Relaxed structures: ZrTiSe4

In ZrTiSe4, one Zr atom in 4 was replaced by Sc, V or Bi. All runs used one cell of 24 atoms, in which the atoms and the lattice relaxed.

Sc substituting for Zr in ZrTiSe4 (P2/m), 1 in 4, relaxed in r2SCAN+D3(BJ):
{"group": "C2/m", "cell": {"a": 11.998, "b": 14.666, "c": 8.737, "beta": 133.22}, "sites": [["Sc", "2a", 0, 0, 0], ["Se", "4i", 0.0465, 0.5, 0.3456], ["Se", "4i", 0.0488, 0, 0.3474], ["Se", "8j", 0.0469, 0.2492, 0.3456], ["Se", "8j", 0.2186, 0.3749, 0.1774], ["Se", "8j", 0.2199, 0.125, 0.1808], ["Ti", "8j", 0.2478, 0.1241, 0.4956], ["Zr", "2b", 0, 0.5, 0], ["Zr", "4g", 0, 0.2489, 0]]}

Sc substituting for Zr in ZrTiSe4 (P2/m), 1 in 4, relaxed in rVV10:
{"group": "C2/m", "cell": {"a": 12.087, "b": 14.836, "c": 8.82, "beta": 133.12}, "sites": [["Sc", "2a", 0, 0, 0], ["Se", "4i", 0.0449, 0.5, 0.3453], ["Se", "4i", 0.047, 0, 0.3468], ["Se", "8j", 0.0452, 0.2492, 0.3453], ["Se", "8j", 0.22, 0.3749, 0.1769], ["Se", "8j", 0.221, 0.1249, 0.1803], ["Ti", "8j", 0.2476, 0.1241, 0.4952], ["Zr", "2b", 0, 0.5, 0], ["Zr", "4g", 0, 0.2492, 0]]}

Sc substituting for Zr in ZrTiSe4 (P2/m), 1 in 4, relaxed in HSE06+D3(BJ):
{"group": "C2/m", "cell": {"a": 11.561, "b": 14.408, "c": 8.507, "beta": 132.66}, "sites": [["Sc", "2a", 0, 0, 0], ["Se", "4i", 0.0416, 0.5, 0.3462], ["Se", "4i", 0.044, 0, 0.3478], ["Se", "8j", 0.042, 0.2491, 0.3461], ["Se", "8j", 0.2245, 0.375, 0.1778], ["Se", "8j", 0.2257, 0.125, 0.1813], ["Ti", "8j", 0.2482, 0.1242, 0.4962], ["Zr", "2b", 0, 0.5, 0], ["Zr", "4g", 0, 0.249, 0]]}

V substituting for Zr in ZrTiSe4 (P2/m), 1 in 4, spin-polarized, relaxed in r2SCAN+D3(BJ):
{"group": "C2/m", "cell": {"a": 12.117, "b": 14.486, "c": 8.73, "beta": 133.92}, "sites": [["Se", "4i", 0.2008, 0, 0.6524], ["Se", "4i", 0.211, 0.5, 0.6697], ["Se", "8j", 0.04, 0.1188, 0.827], ["Se", "8j", 0.0411, 0.3744, 0.8214], ["Se", "8j", 0.2011, 0.2495, 0.6544], ["Ti", "8j", 0.2481, 0.1235, 0.4926], ["V", "2a", 0, 0, 0], ["Zr", "2b", 0, 0.5, 0], ["Zr", "4g", 0, 0.2475, 0]]}

V substituting for Zr in ZrTiSe4 (P2/m), 1 in 4, spin-polarized, relaxed in rVV10:
{"group": "C2/m", "cell": {"a": 12.209, "b": 14.633, "c": 8.798, "beta": 133.85}, "sites": [["Se", "4i", 0.1992, 0, 0.6526], ["Se", "4i", 0.2113, 0.5, 0.6731], ["Se", "8j", 0.0425, 0.3744, 0.8207], ["Se", "8j", 0.0428, 0.1183, 0.829], ["Se", "8j", 0.1994, 0.2494, 0.6547], ["Ti", "8j", 0.2476, 0.1235, 0.4919], ["V", "2a", 0, 0, 0], ["Zr", "2b", 0, 0.5, 0], ["Zr", "4g", 0, 0.2477, 0]]}

V substituting for Zr in ZrTiSe4 (P2/m), 1 in 4, spin-polarized, relaxed in HSE06+D3(BJ):
{"group": "C2/m", "cell": {"a": 11.592, "b": 14.257, "c": 8.474, "beta": 132.99}, "sites": [["Se", "4i", 0.0377, 0, 0.3333], ["Se", "4i", 0.0423, 0.5, 0.3477], ["Se", "8j", 0.0414, 0.25, 0.3464], ["Se", "8j", 0.2209, 0.1197, 0.1748], ["Se", "8j", 0.2253, 0.3743, 0.1787], ["Ti", "8j", 0.2458, 0.1236, 0.4937], ["V", "2a", 0, 0, 0], ["Zr", "2b", 0, 0.5, 0], ["Zr", "4g", 0, 0.2465, 0]]}

Bi substituting for Zr in ZrTiSe4 (P2/m), 1 in 4, relaxed in r2SCAN+D3(BJ):
{"group": "C2/m", "cell": {"a": 11.969, "b": 14.855, "c": 8.794, "beta": 132.61}, "sites": [["Bi", "2a", 0, 0, 0], ["Se", "4i", 0.0452, 0.5, 0.3436], ["Se", "4i", 0.0609, 0, 0.3723], ["Se", "8j", 0.0462, 0.2456, 0.3427], ["Se", "8j", 0.2154, 0.3756, 0.173], ["Se", "8j", 0.2318, 0.1339, 0.1966], ["Ti", "8j", 0.2475, 0.3748, 0.5001], ["Zr", "2b", 0, 0.5, 0], ["Zr", "4g", 0, 0.2515, 0]]}

Bi substituting for Zr in ZrTiSe4 (P2/m), 1 in 4, relaxed in rVV10:
{"group": "C2/m", "cell": {"a": 12.053, "b": 15.038, "c": 8.886, "beta": 132.48}, "sites": [["Bi", "2a", 0, 0, 0], ["Se", "4i", 0.0434, 0.5, 0.3432], ["Se", "4i", 0.06, 0, 0.3746], ["Se", "8j", 0.0443, 0.245, 0.3417], ["Se", "8j", 0.2165, 0.3757, 0.1719], ["Se", "8j", 0.235, 0.1349, 0.1983], ["Ti", "8j", 0.2476, 0.3749, 0.5011], ["Zr", "2b", 0, 0.5, 0], ["Zr", "4g", 0, 0.2522, 0]]}

Bi substituting for Zr in ZrTiSe4 (P2/m), 1 in 4, relaxed in HSE06+D3(BJ):
{"group": "C2/m", "cell": {"a": 11.529, "b": 14.6, "c": 8.568, "beta": 132.04}, "sites": [["Bi", "2a", 0, 0, 0], ["Se", "4i", 0.0403, 0.5, 0.3441], ["Se", "4i", 0.0563, 0, 0.3731], ["Se", "8j", 0.0412, 0.2452, 0.3429], ["Se", "8j", 0.2214, 0.3757, 0.1728], ["Se", "8j", 0.238, 0.1341, 0.1984], ["Ti", "8j", 0.2471, 0.3748, 0.499], ["Zr", "2b", 0, 0.5, 0], ["Zr", "4g", 0, 0.2516, 0]]}
